Relaxed structures: HfRh3B

In HfRh3B, every Rh atom was replaced by Co, Ru or Pt. Each began in the structure of HfRh3B, and the atoms and the lattice relaxed within its symmetry.

HfRh3B (Pm-3m), relaxed in AM05 (VASP):
{"group": "Pm-3m", "cell": {"a": 4.068}, "sites": [["B", "1b", 0.5, 0.5, 0.5], ["Hf", "1a", 0, 0, 0], ["Rh", "3c", 0, 0.5, 0.5]]}

HfRh3B (Pm-3m), relaxed in MS2 (VASP):
{"group": "Pm-3m", "cell": {"a": 4.076}, "sites": [["B", "1b", 0.5, 0.5, 0.5], ["Hf", "1a", 0, 0, 0], ["Rh", "3c", 0, 0.5, 0.5]]}

HfRh3B (Pm-3m), relaxed in mBEEF (VASP):
{"group": "Pm-3m", "cell": {"a": 4.069}, "sites": [["B", "1b", 0.5, 0.5, 0.5], ["Hf", "1a", 0, 0, 0], ["Rh", "3c", 0, 0.5, 0.5]]}

HfRh3B (Pm-3m), relaxed in N12-SX (VASP):
{"group": "Pm-3m", "cell": {"a": 4.094}, "sites": [["B", "1b", 0.5, 0.5, 0.5], ["Hf", "1a", 0, 0, 0], ["Rh", "3c", 0, 0.5, 0.5]]}

HfCo3B (Pm-3m), relaxed in PBEsol (our DFT code):
{"group": "Pm-3m", "cell": {"a": 3.811}, "sites": [["B", "1b", 0.5, 0.5, 0.5], ["Co", "3c", 0, 0.5, 0.5], ["Hf", "1a", 0, 0, 0]]}

HfCo3B (Pm-3m), relaxed in AM05 (VASP):
{"group": "Pm-3m", "cell": {"a": 3.802}, "sites": [["B", "1b", 0.5, 0.5, 0.5], ["Co", "3c", 0, 0.5, 0.5], ["Hf", "1a", 0, 0, 0]]}

HfCo3B (Pm-3m), relaxed in MS2 (VASP):
{"group": "Pm-3m", "cell": {"a": 3.803}, "sites": [["B", "1b", 0.5, 0.5, 0.5], ["Co", "3c", 0, 0.5, 0.5], ["Hf", "1a", 0, 0, 0]]}

HfCo3B (Pm-3m), relaxed in mBEEF (VASP):
{"group": "Pm-3m", "cell": {"a": 3.793}, "sites": [["B", "1b", 0.5, 0.5, 0.5], ["Co", "3c", 0, 0.5, 0.5], ["Hf", "1a", 0, 0, 0]]}

HfCo3B (Pm-3m), relaxed in N12-SX (VASP):
{"group": "Pm-3m", "cell": {"a": 3.818}, "sites": [["B", "1b", 0.5, 0.5, 0.5], ["Co", "3c", 0, 0.5, 0.5], ["Hf", "1a", 0, 0, 0]]}

HfCo3B (Pm-3m), relaxed in HSE06 (our DFT code):
{"group": "Pm-3m", "cell": {"a": 3.804}, "sites": [["B", "1b", 0.5, 0.5, 0.5], ["Co", "3c", 0, 0.5, 0.5], ["Hf", "1a", 0, 0, 0]]}

HfRu3B (Pm-3m), relaxed in PBEsol (our DFT code):
{"group": "Pm-3m", "cell": {"a": 4.072}, "sites": [["B", "1b", 0.5, 0.5, 0.5], ["Hf", "1a", 0, 0, 0], ["Ru", "3c", 0, 0.5, 0.5]]}

HfRu3B (Pm-3m), relaxed in AM05 (VASP):
{"group": "Pm-3m", "cell": {"a": 4.061}, "sites": [["B", "1b", 0.5, 0.5, 0.5], ["Hf", "1a", 0, 0, 0], ["Ru", "3c", 0, 0.5, 0.5]]}

HfRu3B (Pm-3m), relaxed in MS2 (VASP):
{"group": "Pm-3m", "cell": {"a": 4.07}, "sites": [["B", "1b", 0.5, 0.5, 0.5], ["Hf", "1a", 0, 0, 0], ["Ru", "3c", 0, 0.5, 0.5]]}

HfRu3B (Pm-3m), relaxed in mBEEF (VASP):
{"group": "Pm-3m", "cell": {"a": 4.062}, "sites": [["B", "1b", 0.5, 0.5, 0.5], ["Hf", "1a", 0, 0, 0], ["Ru", "3c", 0, 0.5, 0.5]]}

HfRu3B (Pm-3m), relaxed in HSE06 (our DFT code):
{"group": "Pm-3m", "cell": {"a": 4.075}, "sites": [["B", "1b", 0.5, 0.5, 0.5], ["Hf", "1a", 0, 0, 0], ["Ru", "3c", 0, 0.5, 0.5]]}

HfPt3B (Pm-3m), unstable to distortion according to a learned potential, relaxed in PBEsol (our DFT code):
{"group": "Pm-3m", "cell": {"a": 4.222}, "sites": [["B", "1b", 0.5, 0.5, 0.5], ["Hf", "1a", 0, 0, 0], ["Pt", "3c", 0, 0.5, 0.5]]}

HfPt3B (Pm-3m), unstable to distortion according to a learned potential, relaxed in AM05 (VASP):
{"group": "Pm-3m", "cell": {"a": 4.211}, "sites": [["B", "1b", 0.5, 0.5, 0.5], ["Hf", "1a", 0, 0, 0], ["Pt", "3c", 0, 0.5, 0.5]]}

HfPt3B (Pm-3m), unstable to distortion according to a learned potential, relaxed in MS2 (VASP):
{"group": "Pm-3m", "cell": {"a": 4.211}, "sites": [["B", "1b", 0.5, 0.5, 0.5], ["Hf", "1a", 0, 0, 0], ["Pt", "3c", 0, 0.5, 0.5]]}

HfPt3B (Pm-3m), unstable to distortion according to a learned potential, relaxed in mBEEF (VASP):
{"group": "Pm-3m", "cell": {"a": 4.194}, "sites": [["B", "1b", 0.5, 0.5, 0.5], ["Hf", "1a", 0, 0, 0], ["Pt", "3c", 0, 0.5, 0.5]]}

HfPt3B (Pm-3m), unstable to distortion according to a learned potential, relaxed in HSE06 (our DFT code):
{"group": "Pm-3m", "cell": {"a": 4.236}, "sites": [["B", "1b", 0.5, 0.5, 0.5], ["Hf", "1a", 0, 0, 0], ["Pt", "3c", 0, 0.5, 0.5]]}

HfPt3B (Pm-3m), held on the lattice of HfRh3B, relaxed in r2SCAN (our DFT code):
{"group": "Pm-3m", "cell": {"a": 4.096}, "sites": [["B", "1b", 0.5, 0.5, 0.5], ["Hf", "1a", 0, 0, 0], ["Pt", "3c", 0, 0.5, 0.5]]}

HfPt3B (Pm-3m), held on the lattice of HfRh3B, relaxed in PBEsol (our DFT code):
{"group": "Pm-3m", "cell": {"a": 4.079}, "sites": [["B", "1b", 0.5, 0.5, 0.5], ["Hf", "1a", 0, 0, 0], ["Pt", "3c", 0, 0.5, 0.5]]}

HfPt3B (Pm-3m), held on the lattice of HfRh3B, relaxed in AM05 (VASP):
{"group": "Pm-3m", "cell": {"a": 4.069}, "sites": [["B", "1b", 0.5, 0.5, 0.5], ["Hf", "1a", 0, 0, 0], ["Pt", "3c", 0, 0.5, 0.5]]}

HfPt3B (Pm-3m), held on the lattice of HfRh3B, relaxed in MS2 (VASP):
{"group": "Pm-3m", "cell": {"a": 4.076}, "sites": [["B", "1b", 0.5, 0.5, 0.5], ["Hf", "1a", 0, 0, 0], ["Pt", "3c", 0, 0.5, 0.5]]}

HfPt3B (Pm-3m), held on the lattice of HfRh3B, relaxed in mBEEF (VASP):
{"group": "Pm-3m", "cell": {"a": 4.069}, "sites": [["B", "1b", 0.5, 0.5, 0.5], ["Hf", "1a", 0, 0, 0], ["Pt", "3c", 0, 0.5, 0.5]]}

HfPt3B (Pm-3m), held on the lattice of HfRh3B, relaxed in HSE06 (our DFT code):
{"group": "Pm-3m", "cell": {"a": 4.083}, "sites": [["B", "1b", 0.5, 0.5, 0.5], ["Hf", "1a", 0, 0, 0], ["Pt", "3c", 0, 0.5, 0.5]]}
